Relaxed structures: Hf2N2S

In Hf2N2S, every N atom was replaced by P or As. Each began in the structure of Hf2N2S, and the atoms and the lattice relaxed within its symmetry.

Hf2P2S (P-3m1), relaxed in PBE (VASP):
{"group": "P-3m1", "cell": {"a": 3.913, "c": 7.246}, "sites": [["Hf", "2d", "1/3", "2/3", 0.2363], ["P", "2d", "1/3", "2/3", 0.6039], ["S", "1a", 0, 0, 0]]}

Hf2As2S (P-3m1), relaxed in PBE (VASP):
{"group": "P-3m1", "cell": {"a": 3.75, "c": 9.94}, "sites": [["As", "2d", "1/3", "2/3", 0.6821], ["Hf", "2d", "1/3", "2/3", 0.1739], ["S", "1a", 0, 0, 0]]}
